Relaxed structures: GaAl5Sb6

One point defect at a time was put into GaAl5Sb6: Al-on-Ga antisite; Ga-on-Sb antisite (site 1 of 4); Sb vacancy (site 4 of 4). The perfect cell has 48 atoms. Its lattice was held, and the atoms relaxed.

GaAl5Sb6 (Pmm2), relaxed in r2SCAN:
{"group": "Pmm2", "cell": {"a": 4.367, "b": 13.101, "c": 6.161}, "sites": [["Al", "1b", 0, 0.5, 0.9996], ["Al", "2g", 0, 0.166, 0.0002], ["Al", "2h", 0.5, 0.3329, 0.4997], ["Ga", "1c", 0.5, 0, 0.5005], ["Sb", "1a", 0, 0, 0.2523], ["Sb", "1d", 0.5, 0.5, 0.7494], ["Sb", "2g", 0, 0.3332, 0.2494], ["Sb", "2h", 0.5, 0.1659, 0.7499]]}

GaAl5Sb6 (Pmm2), relaxed in r2SCAN+D3(BJ):
{"group": "Pmm2", "cell": {"a": 4.345, "b": 13.037, "c": 6.13}, "sites": [["Al", "1b", 0, 0.5, 0.9996], ["Al", "2g", 0, 0.166, 0.0002], ["Al", "2h", 0.5, 0.3328, 0.4997], ["Ga", "1c", 0.5, 0, 0.5004], ["Sb", "1a", 0, 0, 0.2524], ["Sb", "1d", 0.5, 0.5, 0.7494], ["Sb", "2g", 0, 0.3331, 0.2494], ["Sb", "2h", 0.5, 0.1658, 0.7498]]}

A neutral Al-on-Ga antisite in GaAl5Sb6 (Pmm2), 48-atom cell, relaxed in r2SCAN:
{"group": "Amm2", "cell": {"a": 13.101, "b": 17.467, "c": 12.321}, "sites": [["Al", "2a", 0, 0, 0.8747], ["Al", "4c", 0.3328, 0, 0.3751], ["Al", "4c", 0.3331, 0, 0.8751], ["Al", "4e", 0.5, 0.125, 0.6251], ["Al", "4e", 0.5, 0.125, 0.1252], ["Al", "8f", 0.166, 0.1252, 0.1252], ["Al", "8f", 0.1663, 0.1251, 0.6247], ["Al", "8f", 0.333, 0.2499, 0.8752], ["Ga", "2a", 0, 0, 0.3747], ["Ga", "4d", 0, 0.2497, 0.3749], ["Sb", "2b", 0.5, 0, 0.2503], ["Sb", "2b", 0.5, 0, 0.7502], ["Sb", "4c", 0.1658, 0, 0.25], ["Sb", "4c", 0.1665, 0, 0.7496], ["Sb", "4d", 0, 0.1249, 0.4989], ["Sb", "4d", 0, 0.1255, 0.9993], ["Sb", "4e", 0.5, 0.2499, 0.7502], ["Sb", "8f", 0.166, 0.2499, 0.7503], ["Sb", "8f", 0.3331, 0.125, 0.0004], ["Sb", "8f", 0.3333, 0.1251, 0.5001]]}

A neutral Al-on-Ga antisite in GaAl5Sb6 (Pmm2), 48-atom cell, relaxed in PBEsol:
{"group": "Amm2", "cell": {"a": 13.062, "b": 17.414, "c": 12.271}, "sites": [["Al", "2a", 0, 0, 0.8748], ["Al", "4c", 0.3327, 0, 0.375], ["Al", "4c", 0.333, 0, 0.8751], ["Al", "4e", 0.5, 0.1249, 0.6251], ["Al", "4e", 0.5, 0.125, 0.1252], ["Al", "8f", 0.166, 0.1252, 0.1252], ["Al", "8f", 0.1662, 0.1251, 0.6247], ["Al", "8f", 0.333, 0.2499, 0.8751], ["Ga", "2a", 0, 0, 0.3748], ["Ga", "4d", 0, 0.2497, 0.3749], ["Sb", "2b", 0.5, 0, 0.2504], ["Sb", "2b", 0.5, 0, 0.7503], ["Sb", "4c", 0.1656, 0, 0.2501], ["Sb", "4c", 0.1664, 0, 0.7496], ["Sb", "4d", 0, 0.1248, 0.4988], ["Sb", "4d", 0, 0.1256, 0.9992], ["Sb", "4e", 0.5, 0.2499, 0.7501], ["Sb", "8f", 0.1658, 0.2499, 0.7504], ["Sb", "8f", 0.3331, 0.1249, 0.0004], ["Sb", "8f", 0.3332, 0.1251, 0.5001]]}

A neutral Al-on-Ga antisite in GaAl5Sb6 (Pmm2), 48-atom cell, relaxed in r2SCAN+D3(BJ):
{"group": "Amm2", "cell": {"a": 13.037, "b": 17.382, "c": 12.26}, "sites": [["Al", "2a", 0, 0, 0.8747], ["Al", "4c", 0.3328, 0, 0.3751], ["Al", "4c", 0.333, 0, 0.8751], ["Al", "4e", 0.5, 0.125, 0.6251], ["Al", "4e", 0.5, 0.125, 0.1252], ["Al", "8f", 0.166, 0.1252, 0.1252], ["Al", "8f", 0.1663, 0.1251, 0.6247], ["Al", "8f", 0.333, 0.2499, 0.8752], ["Ga", "2a", 0, 0, 0.3747], ["Ga", "4d", 0, 0.2497, 0.3749], ["Sb", "2b", 0.5, 0, 0.2504], ["Sb", "2b", 0.5, 0, 0.7503], ["Sb", "4c", 0.1658, 0, 0.25], ["Sb", "4c", 0.1665, 0, 0.7496], ["Sb", "4d", 0, 0.1248, 0.4989], ["Sb", "4d", 0, 0.1255, 0.9993], ["Sb", "4e", 0.5, 0.2499, 0.7502], ["Sb", "8f", 0.1659, 0.2499, 0.7503], ["Sb", "8f", 0.3331, 0.1249, 0.0004], ["Sb", "8f", 0.3333, 0.1251, 0.5001]]}

A neutral Ga-on-Sb antisite (site 1 of 4) in GaAl5Sb6 (Pmm2), 48-atom cell, spin-polarized, relaxed in r2SCAN:
48
Lattice="-8.7335 0 -6.1606 8.7335 0 -6.1606 0 -13.1006 0" pbc="T T T"
Al 0 -6.69 -12.254
Al 0 -2.176 -12.319
Al 0 -10.782 -12.246
Sb 0 -13.064 -10.775
Ga 0 -8.732 -10.762
Sb 0 -4.4 -10.794
Al -2.057 -8.741 -9.324
Al 2.057 -8.741 -9.324
Ga -2.176 -13.088 -9.234
Ga 2.176 -13.088 -9.234
Al -2.177 -4.373 -9.242
Al 2.177 -4.373 -9.242
Sb -2.182 -10.906 -7.718
Sb 2.182 -10.906 -7.718
Sb -2.182 -6.573 -7.72
Sb 2.182 -6.573 -7.72
Sb -6.549 -2.172 -7.696
Sb -2.184 -2.174 -7.705
Sb 2.184 -2.174 -7.705
Sb 6.549 -2.172 -7.696
Al -4.371 -10.914 -6.161
Al 0 -10.927 -6.168
Al 4.371 -10.914 -6.161
Al -4.369 -6.563 -6.167
Al 0 -6.552 -6.175
Al 4.369 -6.563 -6.167
Al -4.362 -2.176 -6.156
Al 0 -2.177 -6.166
Al 4.362 -2.176 -6.156
Sb -4.369 -13.095 -4.605
Sb 4.369 -13.095 -4.605
Sb -4.395 -8.737 -4.615
Sb 0 -8.737 -4.626
Sb 4.395 -8.737 -4.615
Sb -4.367 -4.37 -4.624
Sb 0 -4.366 -4.621
Sb 4.367 -4.37 -4.624
Sb 0 -0.002 -4.602
Ga -2.184 -13.096 -3.075
Ga 2.184 -13.096 -3.075
Al -2.193 -8.739 -3.078
Al 2.193 -8.739 -3.078
Al -2.183 -4.364 -3.081
Al 2.183 -4.364 -3.081
Sb -2.167 -10.921 -1.528
Sb 2.167 -10.921 -1.528
Sb -2.169 -6.556 -1.531
Sb 2.169 -6.556 -1.531

A neutral Ga-on-Sb antisite (site 1 of 4) in GaAl5Sb6 (Pmm2), 48-atom cell, spin-polarized, relaxed in PBEsol:
48
Lattice="-8.7072 0 -6.1353 8.7072 0 -6.1353 0 -13.0619 0" pbc="T T T"
Al 0 -2.169 -12.268
Al 0 -10.746 -12.193
Al 0 -6.677 -12.197
Sb 0 -4.389 -10.752
Sb 0 -13.023 -10.73
Ga 0 -8.708 -10.715
Al -2.049 -8.715 -9.291
Al 2.049 -8.715 -9.291
Ga -2.169 -13.048 -9.197
Ga 2.169 -13.048 -9.197
Al -2.17 -4.36 -9.203
Al 2.17 -4.36 -9.203
Sb -2.178 -10.872 -7.689
Sb 2.178 -10.872 -7.689
Sb -2.178 -6.558 -7.691
Sb 2.178 -6.558 -7.691
Sb -6.53 -2.162 -7.666
Sb -2.177 -2.164 -7.675
Sb 2.177 -2.164 -7.675
Sb 6.53 -2.162 -7.666
Al 0 -6.533 -6.153
Al -4.359 -10.881 -6.135
Al 0 -10.895 -6.146
Al 4.359 -10.881 -6.135
Al -4.357 -6.544 -6.14
Al 4.357 -6.544 -6.14
Al -4.349 -2.169 -6.132
Al 0 -2.17 -6.142
Al 4.349 -2.169 -6.132
Sb -4.358 -13.057 -4.585
Sb 4.358 -13.057 -4.585
Sb -4.38 -8.711 -4.591
Sb 0 -8.711 -4.608
Sb 4.38 -8.711 -4.591
Sb -4.355 -4.357 -4.605
Sb 0 -4.353 -4.603
Sb 4.355 -4.357 -4.605
Sb 0 -0.001 -4.581
Ga -2.178 -13.058 -3.066
Ga 2.178 -13.058 -3.066
Al -2.184 -8.714 -3.062
Al 2.184 -8.714 -3.062
Al -2.177 -4.35 -3.068
Al 2.177 -4.35 -3.068
Sb -2.157 -10.893 -1.521
Sb 2.157 -10.893 -1.521
Sb -2.158 -6.535 -1.522
Sb 2.158 -6.535 -1.522

A neutral Ga-on-Sb antisite (site 1 of 4) in GaAl5Sb6 (Pmm2), 48-atom cell, spin-polarized, relaxed in r2SCAN+D3(BJ):
48
Lattice="-8.6908 0 -6.1302 8.6908 0 -6.1302 0 -13.0367 0" pbc="T T T"
Al 0 -2.165 -12.257
Al 0 -10.728 -12.184
Al 0 -6.661 -12.191
Sb 0 -13 -10.722
Ga 0 -8.691 -10.712
Sb 0 -4.38 -10.742
Al -2.043 -8.698 -9.28
Al 2.043 -8.698 -9.28
Ga -2.165 -13.024 -9.189
Ga 2.165 -13.024 -9.189
Al -2.167 -4.352 -9.197
Al 2.167 -4.352 -9.197
Sb -2.172 -10.851 -7.68
Sb 2.172 -10.851 -7.68
Sb -2.172 -6.542 -7.683
Sb 2.172 -6.542 -7.683
Sb -6.517 -2.161 -7.657
Sb -2.173 -2.162 -7.669
Sb 2.173 -2.162 -7.669
Sb 6.517 -2.161 -7.657
Al -4.35 -10.86 -6.131
Al 0 -10.874 -6.138
Al 4.35 -10.86 -6.131
Al -4.348 -6.532 -6.136
Al 0 -6.519 -6.145
Al 4.348 -6.532 -6.136
Al -4.34 -2.165 -6.125
Al 0 -2.165 -6.136
Al 4.34 -2.165 -6.125
Sb -4.347 -13.031 -4.582
Sb 4.347 -13.031 -4.582
Sb -4.375 -8.694 -4.59
Sb 0 -8.694 -4.603
Sb 4.375 -8.694 -4.59
Sb -4.345 -4.349 -4.601
Sb 0 -4.344 -4.599
Sb 4.345 -4.349 -4.601
Sb 0 -0.002 -4.579
Ga -2.173 -13.033 -3.06
Ga 2.173 -13.033 -3.06
Al -2.183 -8.696 -3.062
Al 2.183 -8.696 -3.062
Al -2.172 -4.343 -3.065
Al 2.172 -4.343 -3.065
Sb -2.155 -10.869 -1.52
Sb 2.155 -10.869 -1.52
Sb -2.156 -6.524 -1.523
Sb 2.156 -6.524 -1.523

A neutral Sb vacancy (site 4 of 4) in GaAl5Sb6 (Pmm2), 48-atom cell, relaxed in r2SCAN:
{"group": "C2", "cell": {"a": 17.467, "b": 12.321, "c": 13.101, "beta": 90.0}, "sites": [["Al", "2a", 0, 0.0013, 0], ["Al", "2a", 0, 0.4998, 0], ["Al", "4c", 0.0012, 0.5036, 0.6652], ["Al", "4c", 0.0112, 0.9793, 0.6506], ["Al", "4c", 0.1217, 0.2435, 0.1713], ["Al", "4c", 0.1233, 0.75, 0.1718], ["Al", "4c", 0.1248, 0.2484, 0.8322], ["Al", "4c", 0.1281, 0.7495, 0.8352], ["Al", "4c", 0.2415, 0.5079, 0.3384], ["Al", "4c", 0.2482, 0.496, 0.0021], ["Al", "4c", 0.2486, 0.0005, 0.3363], ["Ga", "4c", 0.1113, 0.78, 0.5175], ["Ga", "4c", 0.1243, 0.2466, 0.4987], ["Sb", "2b", 0, 0.3748, 0.5], ["Sb", "4c", 0.0003, 0.3752, 0.8317], ["Sb", "4c", 0.0026, 0.8737, 0.8312], ["Sb", "4c", 0.1164, 0.1123, 0.3396], ["Sb", "4c", 0.1179, 0.6408, 0.3477], ["Sb", "4c", 0.1254, 0.6254, 0.0034], ["Sb", "4c", 0.1262, 0.123, 0.0002], ["Sb", "4c", 0.1263, 0.6287, 0.6668], ["Sb", "4c", 0.1279, 0.1217, 0.6637], ["Sb", "4c", 0.2454, 0.3749, 0.1728], ["Sb", "4c", 0.2488, 0.3749, 0.4981], ["Sb", "4c", 0.2498, 0.8746, 0.1684]]}

A neutral Sb vacancy (site 4 of 4) in GaAl5Sb6 (Pmm2), 48-atom cell, relaxed in PBEsol:
{"group": "C2", "cell": {"a": 17.414, "b": 12.271, "c": 13.062, "beta": 90.0}, "sites": [["Al", "2a", 0, 0.0014, 0], ["Al", "2a", 0, 0.4988, 0], ["Al", "4c", 0.0023, 0.5062, 0.6636], ["Al", "4c", 0.0211, 0.9626, 0.6396], ["Al", "4c", 0.12, 0.2392, 0.1756], ["Al", "4c", 0.1213, 0.7504, 0.1751], ["Al", "4c", 0.1254, 0.2478, 0.8315], ["Al", "4c", 0.1295, 0.7493, 0.8363], ["Al", "4c", 0.2366, 0.5135, 0.3418], ["Al", "4c", 0.2461, 0.0008, 0.3384], ["Al", "4c", 0.2477, 0.4938, 0.0036], ["Ga", "4c", 0.1061, 0.7963, 0.5307], ["Ga", "4c", 0.1236, 0.2439, 0.4976], ["Sb", "2b", 0, 0.3744, 0.5], ["Sb", "4c", 0.0005, 0.3758, 0.8301], ["Sb", "4c", 0.0045, 0.8754, 0.8303], ["Sb", "4c", 0.1093, 0.1036, 0.343], ["Sb", "4c", 0.1137, 0.6503, 0.3566], ["Sb", "4c", 0.1258, 0.6257, 0.0057], ["Sb", "4c", 0.1269, 0.1231, 0.0009], ["Sb", "4c", 0.1288, 0.6302, 0.6661], ["Sb", "4c", 0.1291, 0.1201, 0.6638], ["Sb", "4c", 0.2429, 0.375, 0.177], ["Sb", "4c", 0.2481, 0.373, 0.4963], ["Sb", "4c", 0.2489, 0.8748, 0.1692]]}

A neutral Sb vacancy (site 4 of 4) in GaAl5Sb6 (Pmm2), 48-atom cell, relaxed in r2SCAN+D3(BJ):
{"group": "C2", "cell": {"a": 17.382, "b": 12.26, "c": 13.037, "beta": 90.0}, "sites": [["Al", "2a", 0, 0.0017, 0], ["Al", "2a", 0, 0.5001, 0], ["Al", "4c", 0.0017, 0.5046, 0.6648], ["Al", "4c", 0.016, 0.9713, 0.6453], ["Al", "4c", 0.1207, 0.2415, 0.173], ["Al", "4c", 0.1225, 0.7506, 0.1734], ["Al", "4c", 0.125, 0.2484, 0.8321], ["Al", "4c", 0.129, 0.7499, 0.8365], ["Al", "4c", 0.2392, 0.5104, 0.3392], ["Al", "4c", 0.2472, 0.0006, 0.3369], ["Al", "4c", 0.2479, 0.4951, 0.0027], ["Ga", "4c", 0.1096, 0.7861, 0.5241], ["Ga", "4c", 0.1242, 0.245, 0.4983], ["Sb", "2b", 0, 0.3746, 0.5], ["Sb", "4c", 0.0004, 0.3755, 0.8313], ["Sb", "4c", 0.0035, 0.8741, 0.831], ["Sb", "4c", 0.1128, 0.1083, 0.3409], ["Sb", "4c", 0.1159, 0.645, 0.3518], ["Sb", "4c", 0.1257, 0.6257, 0.0049], ["Sb", "4c", 0.1265, 0.1229, 0.0003], ["Sb", "4c", 0.1274, 0.6289, 0.668], ["Sb", "4c", 0.1286, 0.1211, 0.664], ["Sb", "4c", 0.2439, 0.3749, 0.1743], ["Sb", "4c", 0.2483, 0.3751, 0.4973], ["Sb", "4c", 0.2495, 0.8748, 0.1686]]}
